Relaxed structures: Nb4CP3

The amount of S in Nb4CP3 was varied, by putting it in place of one P atom (site 3 of 6) in cells of 48 and 16 atoms. In each cell the atoms and the lattice relaxed.

Nb4CP3 (P3m1), relaxed in r2SCAN+D3(BJ)-ATM:
{"group": "P3m1", "cell": {"a": 3.311, "c": 24.889}, "sites": [["C", "1a", 0, 0, 0.1157], ["C", "1b", "1/3", "2/3", 0.01], ["Nb", "1b", "1/3", "2/3", 0.1639], ["Nb", "1b", "1/3", "2/3", 0.298], ["Nb", "1b", "1/3", "2/3", 0.6937], ["Nb", "1b", "1/3", "2/3", 0.8261], ["Nb", "1c", "2/3", "1/3", 0.0697], ["Nb", "1c", "2/3", "1/3", 0.4301], ["Nb", "1c", "2/3", "1/3", 0.562], ["Nb", "1c", "2/3", "1/3", 0.9591], ["P", "1a", 0, 0, 0.3643], ["P", "1a", 0, 0, 0.6278], ["P", "1a", 0, 0, 0.891], ["P", "1b", "1/3", "2/3", 0.4961], ["P", "1c", "2/3", "1/3", 0.2329], ["P", "1c", "2/3", "1/3", 0.7596]]}

S substituting for P (site 3 of 6) in Nb4CP3 (P3m1), 5.56% S, relaxed in r2SCAN:
{"group": "P31m", "cell": {"a": 5.757, "c": 25.008}, "sites": [["C", "1a", 0, 0, 0.883], ["C", "2b", "1/3", "2/3", 0.8836], ["C", "3c", 0, 0.6658, 0.9889], ["Nb", "3c", 0, 0.3299, 0.9293], ["Nb", "3c", 0, 0.3332, 0.57], ["Nb", "3c", 0, 0.3335, 0.4386], ["Nb", "3c", 0, 0.369, 0.0393], ["Nb", "3c", 0, 0.6632, 0.1756], ["Nb", "3c", 0, 0.6653, 0.3072], ["Nb", "3c", 0, 0.6665, 0.8357], ["Nb", "3c", 0, 0.6673, 0.7018], ["P", "1a", 0, 0, 0.3727], ["P", "1a", 0, 0, 0.6357], ["P", "2b", "1/3", "2/3", 0.1092], ["P", "2b", "1/3", "2/3", 0.3728], ["P", "2b", "1/3", "2/3", 0.6357], ["P", "3c", 0, 0.332, 0.2411], ["P", "3c", 0, 0.3337, 0.7667], ["P", "3c", 0, 0.6668, 0.5042], ["S", "1a", 0, 0, 0.1105]]}

S substituting for P (site 3 of 6) in Nb4CP3 (P3m1), 5.56% S, relaxed in LDA:
{"group": "P31m", "cell": {"a": 5.63, "c": 25.002}, "sites": [["C", "1a", 0, 0, 0.8837], ["C", "2b", "1/3", "2/3", 0.884], ["C", "3c", 0, 0.6664, 0.9885], ["Nb", "3c", 0, 0.3324, 0.9298], ["Nb", "3c", 0, 0.3334, 0.5701], ["Nb", "3c", 0, 0.3334, 0.4385], ["Nb", "3c", 0, 0.3535, 0.0394], ["Nb", "3c", 0, 0.6655, 0.1747], ["Nb", "3c", 0, 0.6661, 0.3064], ["Nb", "3c", 0, 0.6667, 0.8364], ["Nb", "3c", 0, 0.6669, 0.7026], ["P", "1a", 0, 0, 0.3724], ["P", "1a", 0, 0, 0.6362], ["P", "2b", "1/3", "2/3", 0.1086], ["P", "2b", "1/3", "2/3", 0.3725], ["P", "2b", "1/3", "2/3", 0.6361], ["P", "3c", 0, 0.3331, 0.2405], ["P", "3c", 0, 0.3334, 0.7675], ["P", "3c", 0, 0.6667, 0.5043], ["S", "1a", 0, 0, 0.1091]]}

S substituting for P (site 3 of 6) in Nb4CP3 (P3m1), 5.56% S, relaxed in r2SCAN+D3(BJ)-ATM:
{"group": "P31m", "cell": {"a": 5.734, "c": 24.955}, "sites": [["C", "1a", 0, 0, 0.883], ["C", "2b", "1/3", "2/3", 0.8837], ["C", "3c", 0, 0.6661, 0.989], ["Nb", "3c", 0, 0.3303, 0.9295], ["Nb", "3c", 0, 0.3332, 0.57], ["Nb", "3c", 0, 0.3335, 0.4385], ["Nb", "3c", 0, 0.3666, 0.0395], ["Nb", "3c", 0, 0.6634, 0.1756], ["Nb", "3c", 0, 0.6655, 0.3072], ["Nb", "3c", 0, 0.6666, 0.8357], ["Nb", "3c", 0, 0.6671, 0.7018], ["P", "1a", 0, 0, 0.3726], ["P", "1a", 0, 0, 0.6357], ["P", "2b", "1/3", "2/3", 0.1092], ["P", "2b", "1/3", "2/3", 0.3728], ["P", "2b", "1/3", "2/3", 0.6357], ["P", "3c", 0, 0.3321, 0.2411], ["P", "3c", 0, 0.3336, 0.7667], ["P", "3c", 0, 0.6667, 0.5042], ["S", "1a", 0, 0, 0.1101]]}

S substituting for P (site 3 of 6) in Nb4CP3 (P3m1), 16.7% S, relaxed in r2SCAN:
16
Lattice="3.3111 0 0 -1.6555 -2.8675 0 0 0 -25.1694" pbc="T T T"
Nb 1.656 -0.956 -24.251
S 0 0 -22.433
Nb 0 -1.912 -20.677
P 1.656 -0.956 -19.081
Nb 0 -1.912 -17.418
P 0 0 -15.77
Nb 1.656 -0.956 -14.116
P 0 -1.912 -12.471
Nb 1.656 -0.956 -10.82
P 0 0 -9.169
Nb 0 -1.912 -7.505
P 1.656 -0.956 -5.88
Nb 0 -1.912 -4.151
C 0 0 -2.947
Nb 1.656 -0.956 -1.814
C 0 -1.912 -0.268

S substituting for P (site 3 of 6) in Nb4CP3 (P3m1), 16.7% S, relaxed in LDA:
16
Lattice="3.2389 0 0 -1.6194 -2.8049 0 0 0 -25.134" pbc="T T T"
Nb 1.619 -0.935 -24.181
S 0 0 -22.408
Nb 0 -1.87 -20.689
P 1.619 -0.935 -19.076
Nb 0 -1.87 -17.421
P 0 0 -15.763
Nb 1.619 -0.935 -14.103
P 0 -1.87 -12.456
Nb 1.619 -0.935 -10.805
P 0 0 -9.147
Nb 0 -1.87 -7.476
P 1.619 -0.935 -5.849
Nb 0 -1.87 -4.12
C 0 0 -2.932
Nb 1.619 -0.935 -1.783
C 0 -1.87 -0.298

S substituting for P (site 3 of 6) in Nb4CP3 (P3m1), 16.7% S, relaxed in r2SCAN+D3(BJ)-ATM:
16
Lattice="3.2976 0 0 -1.6488 -2.8558 0 0 0 -25.1231" pbc="T T T"
Nb 1.649 -0.952 -24.199
S 0 0 -22.391
Nb 0 -1.904 -20.641
P 1.649 -0.952 -19.046
Nb 0 -1.904 -17.386
P 0 0 -15.742
Nb 1.649 -0.952 -14.091
P 0 -1.904 -12.448
Nb 1.649 -0.952 -10.801
P 0 0 -9.152
Nb 0 -1.904 -7.492
P 1.649 -0.952 -5.869
Nb 0 -1.904 -4.145
C 0 0 -2.942
Nb 1.649 -0.952 -1.806
C 0 -1.904 -0.272
